Relaxed structures: TaNi6Sn

In TaNi6Sn, every Ta atom was replaced by V, Nb or W. Each began in the structure of TaNi6Sn, and the atoms and the lattice relaxed within its symmetry.

TaNi6Sn (P4/mmm), relaxed in rVV10 (VASP):
{"group": "P4/mmm", "cell": {"a": 3.728, "c": 7.457}, "sites": [["Ni", "1c", 0.5, 0.5, 0], ["Ni", "1d", 0.5, 0.5, 0.5], ["Ni", "4i", 0, 0.5, 0.2405], ["Sn", "1b", 0, 0, 0.5], ["Ta", "1a", 0, 0, 0]]}

VNi6Sn (P4/mmm), relaxed in PBEsol (our DFT code):
{"group": "P4/mmm", "cell": {"a": 3.6, "c": 7.161}, "sites": [["Ni", "1c", 0.5, 0.5, 0], ["Ni", "1d", 0.5, 0.5, 0.5], ["Ni", "4i", 0, 0.5, 0.2318], ["Sn", "1b", 0, 0, 0.5], ["V", "1a", 0, 0, 0]]}

VNi6Sn (P4/mmm), relaxed in BEEF-vdW (VASP):
{"group": "P4/mmm", "cell": {"a": 3.668, "c": 7.303}, "sites": [["Ni", "1c", 0.5, 0.5, 0], ["Ni", "1d", 0.5, 0.5, 0.5], ["Ni", "4i", 0, 0.5, 0.2313], ["Sn", "1b", 0, 0, 0.5], ["V", "1a", 0, 0, 0]]}

VNi6Sn (P4/mmm), relaxed in HSE06 (our DFT code):
{"group": "P4/mmm", "cell": {"a": 3.603, "c": 7.177}, "sites": [["Ni", "1c", 0.5, 0.5, 0], ["Ni", "1d", 0.5, 0.5, 0.5], ["Ni", "4i", 0, 0.5, 0.2304], ["Sn", "1b", 0, 0, 0.5], ["V", "1a", 0, 0, 0]]}

NbNi6Sn (P4/mmm), relaxed in PBEsol (our DFT code):
{"group": "P4/mmm", "cell": {"a": 3.655, "c": 7.294}, "sites": [["Nb", "1a", 0, 0, 0], ["Ni", "1c", 0.5, 0.5, 0], ["Ni", "1d", 0.5, 0.5, 0.5], ["Ni", "4i", 0, 0.5, 0.2411], ["Sn", "1b", 0, 0, 0.5]]}

NbNi6Sn (P4/mmm), relaxed in BEEF-vdW (VASP):
{"group": "P4/mmm", "cell": {"a": 3.721, "c": 7.44}, "sites": [["Nb", "1a", 0, 0, 0], ["Ni", "1c", 0.5, 0.5, 0], ["Ni", "1d", 0.5, 0.5, 0.5], ["Ni", "4i", 0, 0.5, 0.2404], ["Sn", "1b", 0, 0, 0.5]]}

NbNi6Sn (P4/mmm), relaxed in HSE06 (our DFT code):
{"group": "P4/mmm", "cell": {"a": 3.66, "c": 7.306}, "sites": [["Nb", "1a", 0, 0, 0], ["Ni", "1c", 0.5, 0.5, 0], ["Ni", "1d", 0.5, 0.5, 0.5], ["Ni", "4i", 0, 0.5, 0.2398], ["Sn", "1b", 0, 0, 0.5]]}

WNi6Sn (P4/mmm), relaxed in PBEsol (our DFT code):
{"group": "P4/mmm", "cell": {"a": 3.627, "c": 7.308}, "sites": [["Ni", "1c", 0.5, 0.5, 0], ["Ni", "1d", 0.5, 0.5, 0.5], ["Ni", "4i", 0, 0.5, 0.2356], ["Sn", "1b", 0, 0, 0.5], ["W", "1a", 0, 0, 0]]}

WNi6Sn (P4/mmm), relaxed in rVV10 (VASP):
{"group": "P4/mmm", "cell": {"a": 3.698, "c": 7.474}, "sites": [["Ni", "1c", 0.5, 0.5, 0], ["Ni", "1d", 0.5, 0.5, 0.5], ["Ni", "4i", 0, 0.5, 0.2346], ["Sn", "1b", 0, 0, 0.5], ["W", "1a", 0, 0, 0]]}

WNi6Sn (P4/mmm), relaxed in BEEF-vdW (VASP):
{"group": "P4/mmm", "cell": {"a": 3.69, "c": 7.457}, "sites": [["Ni", "1c", 0.5, 0.5, 0], ["Ni", "1d", 0.5, 0.5, 0.5], ["Ni", "4i", 0, 0.5, 0.2349], ["Sn", "1b", 0, 0, 0.5], ["W", "1a", 0, 0, 0]]}

WNi6Sn (P4/mmm), relaxed in HSE06 (our DFT code):
{"group": "P4/mmm", "cell": {"a": 3.629, "c": 7.338}, "sites": [["Ni", "1c", 0.5, 0.5, 0], ["Ni", "1d", 0.5, 0.5, 0.5], ["Ni", "4i", 0, 0.5, 0.2332], ["Sn", "1b", 0, 0, 0.5], ["W", "1a", 0, 0, 0]]}

WNi6Sn (P4/mmm), relaxed in HISS (our DFT code):
{"group": "P4/mmm", "cell": {"a": 3.606, "c": 7.316}, "sites": [["Ni", "1c", 0.5, 0.5, 0], ["Ni", "1d", 0.5, 0.5, 0.5], ["Ni", "4i", 0, 0.5, 0.2331], ["Sn", "1b", 0, 0, 0.5], ["W", "1a", 0, 0, 0]]}
